Ca3Ag7Zn2 (R-3m)

The starting structure is a calculated one from the Alexandria database (agm003352183).

Structure relaxed by r2SCAN in our DFT code. Also run on that structure: the hybrid HSE06 (our DFT code). Relaxed separately: PBEsol (our DFT code) and the machine-learned potential MACE-MPA-0.

Computing times, on virtual CPUs of a shared AMD EPYC server
Method | k-points | One run
r2SCAN (our DFT code) | 6×6×6 | 73 s on 1 CPU
r2SCAN (VASP) | 6×6×6 | not given
PBEsol (our DFT code) | 6×6×6 | 56 s on 1 CPU
r2SCAN+D3(BJ) (our DFT code) | 6×6×6 | 82 s on 1 CPU
HSE06 (our DFT code) | 6×6×6 | 56 s on 12 CPUs
MACE-MPA-0 | n/a | under 1 s on 1 CPU
One run is the wall time to compute the 12-atom cell from scratch, at fixed geometry with those k-points, plus any analysis of its bands, orbitals and charges, which differs between methods.

HSE06 tends to make a metal's bands too wide and its moments too large, so a GGA is often nearer to measurement. The density of states is a broadened average over interpolated bands, and can be 20% or more from the value at the Fermi level itself.

The crystal is trigonal (R-3m). Its primitive cell in fractional coordinates:
a, b, c = 5.66, 5.66, 9.505 Å; α, β, γ = 107.32°, 107.32°, 60°
Ca 0 0 0
Ca 0.1414 0.1414 0.4242
Ca 0.8586 0.8586 0.5758
Zn 0.3328 0.3328 0.9985
Zn 0.6672 0.6672 0.0015
Ag 0.5 0.5 0.5
Ag 0.4192 0.9218 0.7603
Ag 0.5808 0.0782 0.2397
Ag 0.4192 0.4192 0.7603
Ag 0.5808 0.5808 0.2397
Ag 0.9218 0.4192 0.7603
Ag 0.0782 0.5808 0.2397

Property | r2SCAN | HSE06 | PBEsol | MACE-MPA-0
Formation energy (eV/atom) | −0.233 | n/a | −0.254 | −0.252
Volume per atom (Å³) | 20.64 | n/a | 20.01 | 21.63
Bulk modulus (GPa) | n/a | n/a | 73 | 50
Density of states within 0.4 eV of E_F (states/eV per atom) | 0.45 | 0.40 | 0.47 | n/a
Shear modulus (GPa) | n/a | n/a | 22 | 19
Debye temperature from elasticity (K) | n/a | n/a | 217 | 204
Highest phonon at Γ (cm⁻¹) | n/a | n/a | 224 | 170

It has no band gap in r2SCAN. It has none in HSE06 either.

At 0 K, PBEsol finds no imaginary vibration at the zone centre.